Relaxed structures: MoN2

In MoN2, one Mo atom in 8 was replaced by V, Nb or Ta. All runs used one cell of 24 atoms, in which the atoms and the lattice relaxed.

Ta substituting for Mo in MoN2 (P63/mmc), 1 in 8, relaxed in PBEsol (GPAW):
{"group": "P-6m2", "cell": {"a": 5.801, "c": 7.724}, "sites": [["Mo", "1e", "2/3", "1/3", 0], ["Mo", "3j", 0.1666, 0.3332, 0], ["Mo", "3k", 0.5, 0.0001, 0.5], ["N", "2h", "1/3", "2/3", 0.1616], ["N", "2h", "1/3", "2/3", 0.3383], ["N", "6n", 0.335, 0.1675, 0.337], ["N", "6n", 0.3352, 0.1676, 0.1604], ["Ta", "1b", 0, 0, 0.5]]}
